Crystal record: Al3BiAsSb (P3m1)

Al3BiAsSb was built from Al3PAsSb (P3m1; itself made from AlAs by substitution) by replacing P by Bi.

r2SCAN: meta-GGA DFT (VASP), gave the structure
B3PW91: hybrid DFT (PySCF), at the r2SCAN geometry
PBEsol: plane-wave DFT (VASP), relaxed for itself
PET-OMat-S: machine-learned potential, relaxed for itself

Computing times, on virtual CPUs of a shared Intel Xeon server
Method | k-points | One run
r2SCAN (VASP) | 8×8×3 | not given
PBEsol (VASP) | 8×8×3 | not given
rSCAN (GPAW) | 8×8×3 | 1.7 min on 6 CPUs
B3PW91 (PySCF) | 5×5×2 | not given
PET-OMat-S | n/a | under 1 s on 1 CPU
One run is the wall time to compute the 6-atom cell from scratch, at fixed geometry with those k-points, plus any analysis of its bands, orbitals and charges, which differs between methods.

Spin-orbit coupling is left out of the properties listed below, though the crystal holds Bi.

data_Al3BiAsSb
_symmetry_space_group_name_H-M 'P3m1'
_symmetry_Int_Tables_number 156
_cell_length_a 4.292
_cell_length_b 4.292
_cell_length_c 10.542
_cell_angle_alpha 90
_cell_angle_beta 90
_cell_angle_gamma 120
loop_
_atom_site_label
_atom_site_fract_x
_atom_site_fract_y
_atom_site_fract_z
Al1 0 0 0.9823
Al2 0.6667 0.3333 0.6806
Al3 0.3333 0.6667 0.3386
Bi1 0 0 0.2418
As1 0.6667 0.3333 0.915
Sb1 0.3333 0.6667 0.5916

At 0 K, PBEsol finds no imaginary vibration at the zone centre.

Property | r2SCAN | B3PW91 | PBEsol | PET-OMat-S
Band gap (eV) | 0.28 | 0.88 | 0.00 | n/a
Formation energy (eV/atom) | −0.242 | n/a | −0.099 | −0.126
Volume per atom (Å³) | 28.02 | n/a | 27.92 | 28.94
Bulk modulus (GPa) | 56 | n/a | 54 | 49
Shear modulus (GPa) | 33 | n/a | 28 | 28
Debye temperature from elasticity (K) | 285 | n/a | 263 | 266
Highest TO phonon at Γ (cm⁻¹) | n/a | n/a | 347 | 342

The r2SCAN gap is so narrow that the bands may be crossed or inverted.